Relaxed structures: HfTi2N3

The Ti and Hf atoms of HfTi2N3 were arranged in different patterns on the sites that they share. All patterns used one cell of 12 atoms with 6 of these sites, and the atoms and the lattice relaxed.

HfTi2N3 (C2/m), relaxed in PBE (VASP):
{"group": "C2/m", "cell": {"a": 5.357, "b": 3.093, "c": 7.49, "beta": 90.08}, "sites": [["Hf", "2c", 0, 0, 0.5], ["N", "2a", 0, 0, 0], ["N", "4i", 0.1666, 0.5, 0.3249], ["Ti", "4i", 0.1666, 0.5, 0.8433]]}
